Relaxed structures: BaIn2Sb

One point defect at a time was put into BaIn2Sb: In vacancy; Sb vacancy. The perfect cell has 32 atoms. Its lattice was held, and the atoms relaxed.

BaIn2Sb (P4mm), relaxed in PBEsol:
{"group": "P4mm", "cell": {"a": 4.542, "c": 6.246}, "sites": [["Ba", "1a", 0, 0, 0.001], ["In", "2c", 0, 0.5, 0.4566], ["Sb", "1b", 0.5, 0.5, 0.7967]]}

A neutral In vacancy in BaIn2Sb (P4mm), 32-atom cell, relaxed in r2SCAN:
{"group": "Fmm2", "cell": {"a": 18.376, "b": 18.376, "c": 12.889}, "sites": [["Ba", "8d", 0.1225, 0, 0.3759], ["Ba", "8d", 0.1278, 0, 0.8735], ["Ba", "16e", 0.124, 0.2493, 0.8716], ["In", "4a", 0, 0, 0.1455], ["In", "8b", 0.25, 0.25, 0.1454], ["In", "8c", 0, 0.2473, 0.1419], ["In", "8d", 0.2476, 0, 0.6467], ["In", "16e", 0.1213, 0.1228, 0.6423], ["In", "16e", 0.1253, 0.1244, 0.1459], ["Sb", "8c", 0, 0.1221, 0.9801], ["Sb", "8c", 0, 0.1274, 0.4841], ["Sb", "16e", 0.2494, 0.1257, 0.4825]]}

A neutral In vacancy in BaIn2Sb (P4mm), 32-atom cell, relaxed in PBEsol:
{"group": "Fmm2", "cell": {"a": 18.166, "b": 18.166, "c": 12.492}, "sites": [["Ba", "8d", 0.1228, 0, 0.3778], ["Ba", "8d", 0.127, 0, 0.8748], ["Ba", "16e", 0.1239, 0.2496, 0.8739], ["In", "4a", 0, 0, 0.1468], ["In", "8b", 0.25, 0.25, 0.1462], ["In", "8c", 0, 0.2475, 0.1435], ["In", "8d", 0.2483, 0, 0.6475], ["In", "16e", 0.1224, 0.1231, 0.6438], ["In", "16e", 0.1255, 0.1242, 0.1471], ["Sb", "8c", 0, 0.1226, 0.9762], ["Sb", "8c", 0, 0.1264, 0.4815], ["Sb", "16e", 0.2497, 0.1257, 0.4772]]}

A neutral Sb vacancy in BaIn2Sb (P4mm), 32-atom cell, relaxed in r2SCAN:
{"group": "I4mm", "cell": {"a": 12.994, "c": 12.889}, "sites": [["Ba", "8d", 0, 0.2484, 0.9965], ["Ba", "8d", 0, 0.2522, 0.5008], ["In", "8c", 0.1205, 0.1205, 0.7612], ["In", "8c", 0.1244, 0.1244, 0.2725], ["In", "16e", 0.1263, 0.3732, 0.7723], ["Sb", "2a", 0, 0, 0.1102], ["Sb", "4b", 0, 0.5, 0.1081], ["Sb", "8c", 0.2492, 0.2492, 0.6063]]}

A neutral Sb vacancy in BaIn2Sb (P4mm), 32-atom cell, relaxed in PBEsol:
{"group": "I4mm", "cell": {"a": 12.846, "c": 12.492}, "sites": [["Ba", "8d", 0, 0.2487, 0.9986], ["Ba", "8d", 0, 0.2502, 0.5028], ["In", "8c", 0.121, 0.121, 0.7632], ["In", "8c", 0.1245, 0.1245, 0.2726], ["In", "16e", 0.126, 0.3737, 0.7735], ["Sb", "2a", 0, 0, 0.1046], ["Sb", "4b", 0, 0.5, 0.1031], ["Sb", "8c", 0.2492, 0.2492, 0.6019]]}
